Trigonal Rb3AuSeS from first principles

This crystal was modelled from K3AuSe2 (R-3c) by replacing 50% of the Se by S in an ordered pattern, then replacing K by Rb.

Our DFT code relaxed the cell in r2SCAN, with our DFT code's soft PAW datasets, plane waves to 500 eV, Gaussian smearing of 0.02 eV. That geometry also served for the hybrid HSE06 (our DFT code). A copy was also relaxed with PBEsol (our DFT code) and the machine-learned potential PET-OMAD-S.

Computing times, on virtual CPUs of a shared AMD EPYC server
Method | k-points | One run
r2SCAN (our DFT code) | 4×4×4 | 87 s on 1 CPU
PBEsol (our DFT code) | 4×4×4 | 44 s on 1 CPU
TPSSh (VASP) | 2×2×2 | not given
HSE06 (our DFT code) | 2×2×2 | 64 s on 1 CPU
PET-OMAD-S | n/a | under 1 s on 1 CPU
One run is the wall time to compute the 12-atom cell from scratch, at fixed geometry with those k-points, plus any analysis of its bands, orbitals and charges, which differs between methods.

The formation energy's elemental references include the S8 molecule.

data_Rb3AuSeS
_symmetry_space_group_name_H-M 'R3c'
_symmetry_Int_Tables_number 161
_cell_length_a 9.209
_cell_length_b 9.209
_cell_length_c 18.382
_cell_angle_alpha 90
_cell_angle_beta 90
_cell_angle_gamma 120
loop_
_atom_site_label
_atom_site_fract_x
_atom_site_fract_y
_atom_site_fract_z
Rb1 0.0083 0.2901 0.2477
S1 0 0 0.1305
Se1 0 0 0.3719
Au1 0 0 0.0043

Band gap (eV): r2SCAN gives 2.50, HSE06 gives 3.07, PBEsol gives 2.11
Formation energy (eV/atom): r2SCAN gives −1.124, PBEsol gives −0.941, PET-OMAD-S gives −0.929
Volume per atom (Å³): r2SCAN gives 37.50, PBEsol gives 36.33, PET-OMAD-S gives 36.38
Mean static permittivity: r2SCAN gives 6.3, PBEsol gives 6.9
Bulk modulus (GPa): PBEsol gives 18, PET-OMAD-S gives 17
Harmonic-mean electron mass (m_e): r2SCAN gives 0.455, PBEsol gives 0.435

In r2SCAN the gap is direct; the valence edge is mainly Se p and S p.

At 0 K, r2SCAN finds no imaginary vibration at the zone centre.